Relaxed structures: TlGaSeTe

Shear strain was applied to TlGaSeTe between [100] and [010]. The strain is the decrease of the right angle between them, in hundredths of a radian. Indices refer to the conventional cell of the ordered crystal (C2). Only the atoms relaxed in the strained cells.

TlGaSeTe (C2), +1.12% shear strain between [100] and [010], relaxed in PBE (VASP):
8
Lattice="1.1702 4.2238 5.5297 1.123 -4.211 5.5297 4.2148 0.0236 -5.5296" pbc="T T T"
Ga 5.367 3.648 0.003
Te 3.209 -1.429 0.323
Se 5.519 1.555 2.012
Tl 3.228 -3.982 2.776
Tl 3.254 0.153 2.759
Se 0.991 1.538 3.52
Te 3.316 -1.43 5.197
Ga 1.148 0.092 5.529

TlGaSeTe (C2), +2.25% shear strain between [100] and [010], relaxed in PBE (VASP):
8
Lattice="1.194 4.2303 5.5297 1.0992 -4.2045 5.5297 4.2148 0.0474 -5.5296" pbc="T T T"
Ga 5.367 3.678 0.004
Te 3.225 -1.416 0.317
Se 5.518 1.586 2.011
Tl 3.254 0.171 2.749
Tl 3.196 -3.965 2.802
Se 0.99 1.546 3.517
Te 3.33 -1.407 5.192
Ga 1.152 0.101 5.527

TlGaSeTe (C2), +3.38% shear strain between [100] and [010], relaxed in PBE (VASP):
8
Lattice="1.2179 4.2368 5.5297 1.0753 -4.1981 5.5297 4.2148 0.0712 -5.5296" pbc="T T T"
Ga 5.372 3.708 0.007
Te 3.233 -1.396 0.31
Se 5.518 1.612 2.014
Tl 3.255 0.187 2.744
Tl 3.172 -3.948 2.812
Se 0.992 1.557 3.518
Te 3.336 -1.391 5.188
Ga 1.154 0.109 5.526
